Relaxed structures: Mn2Pd3

The amount of Pt in Mn2Pd3 was varied, by putting it in place of one Pd atom (next to 5 Mn and 9 Pd) in cells of 25 and 10 atoms. In each cell the atoms and the lattice relaxed.

Pt substituting for Pd (next to 5 Mn and 9 Pd) in Mn2Pd3 (I4/mmm), 6.67% Pt, spin-polarized, not the ground state, relaxed in r2SCAN (doubtful: the cells may differ in a second way, such as a distortion that only some of them made, so their differences needn't come from the stated change):
{"group": "I4", "cell": {"a": 6.716, "c": 16.646}, "sites": [["Mn", "2a", 0, 0, 0.5997], ["Mn", "2a", 0, 0, 0.7995], ["Mn", "8c", 0.0996, 0.7001, 0.3001], ["Mn", "8c", 0.0998, 0.7004, 0.0998], ["Pd", "2a", 0, 0, 0.2006], ["Pd", "2a", 0, 0, 0.394], ["Pd", "8c", 0.0996, 0.701, 0.8938], ["Pd", "8c", 0.0999, 0.6999, 0.7], ["Pd", "8c", 0.1002, 0.7003, 0.506], ["Pt", "2a", 0, 0, 0.0074]]}

Pt substituting for Pd (next to 5 Mn and 9 Pd) in Mn2Pd3 (I4/mmm), 6.67% Pt, spin-polarized, not the ground state, relaxed in PBEsol (doubtful: the cells may differ in a second way, such as a distortion that only some of them made, so their differences needn't come from the stated change):
{"group": "I4", "cell": {"a": 6.484, "c": 17.155}, "sites": [["Mn", "2a", 0, 0, 0.6001], ["Mn", "2a", 0, 0, 0.7993], ["Mn", "8c", 0.0997, 0.7001, 0.2998], ["Mn", "8c", 0.0998, 0.7003, 0.1001], ["Pd", "2a", 0, 0, 0.2005], ["Pd", "2a", 0, 0, 0.3941], ["Pd", "8c", 0.0997, 0.7007, 0.894], ["Pd", "8c", 0.1, 0.6998, 0.6999], ["Pd", "8c", 0.1004, 0.7004, 0.5058], ["Pt", "2a", 0, 0, 0.0072]]}

Pt substituting for Pd (next to 5 Mn and 9 Pd) in Mn2Pd3 (I4/mmm), 16.7% Pt, spin-polarized, not the ground state, relaxed in r2SCAN (doubtful: the cells may differ in a second way, such as a distortion that only some of them made, so their differences needn't come from the stated change):
10
Lattice="-3.0039 3.0039 0 -3.005 -3.005 0 -1.5025 -1.5025 8.3111" pbc="T T T"
Mn -4.507 -1.503 1.668
Mn -1.502 -1.502 1.667
Pt -3.005 -3.005 3.204
Pd -3.004 -0.001 3.23
Pd -4.507 -1.503 5.092
Pd -1.502 -1.502 5.089
Mn -3.005 -3.005 6.65
Mn -3.004 -0.001 6.655
Pd -4.507 -1.503 8.307
Pd -1.502 -1.502 8.305

Pt substituting for Pd (next to 5 Mn and 9 Pd) in Mn2Pd3 (I4/mmm), 16.7% Pt, spin-polarized, not the ground state, relaxed in PBEsol (doubtful: the cells may differ in a second way, such as a distortion that only some of them made, so their differences needn't come from the stated change):
10
Lattice="-2.9002 2.9002 0 -2.8999 -2.8999 0 -1.4499 -1.4499 8.577" pbc="T T T"
Mn -4.35 -1.45 1.714
Mn -1.45 -1.45 1.717
Pt -2.9 -2.9 3.307
Pd -2.9 0 3.338
Pd -1.45 -1.45 5.247
Pd -4.35 -1.45 5.253
Mn -2.9 -2.9 6.868
Mn -2.9 0 6.868
Pd -4.35 -1.45 8.576
Pd -1.45 -1.45 8.574
